Relaxed structures: Cs3GaCl6

In Cs3GaCl6, a fraction x of the Cs atoms was replaced by K. Every composition used one cell of 10 atoms with 3 of these sites, and the atoms and the lattice relaxed.

Cs3GaCl6 (Fm-3m), unstable to distortion according to a learned potential, relaxed in PBEsol (GPAW):
{"group": "Fm-3m", "cell": {"a": 11.061}, "sites": [["Cl", "24e", 0, 0, 0.2142], ["Cs", "4b", 0, 0, 0.5], ["Cs", "8c", 0.25, 0.25, 0.25], ["Ga", "4a", 0, 0, 0]]}

CsK2GaCl6 (Fm-3m), unstable to distortion according to a learned potential, relaxed in PBEsol (GPAW):
{"group": "Fm-3m", "cell": {"a": 10.976}, "sites": [["Cl", "24e", 0, 0, 0.2153], ["Cs", "4b", 0, 0, 0.5], ["Ga", "4a", 0, 0, 0], ["K", "8c", 0.25, 0.25, 0.25]]}

K3GaCl6 (Fm-3m), unstable to distortion according to a learned potential, relaxed in PBEsol (GPAW):
{"group": "Fm-3m", "cell": {"a": 10.456}, "sites": [["Cl", "24e", 0, 0, 0.2256], ["Ga", "4a", 0, 0, 0], ["K", "4b", 0, 0, 0.5], ["K", "8c", 0.25, 0.25, 0.25]]}
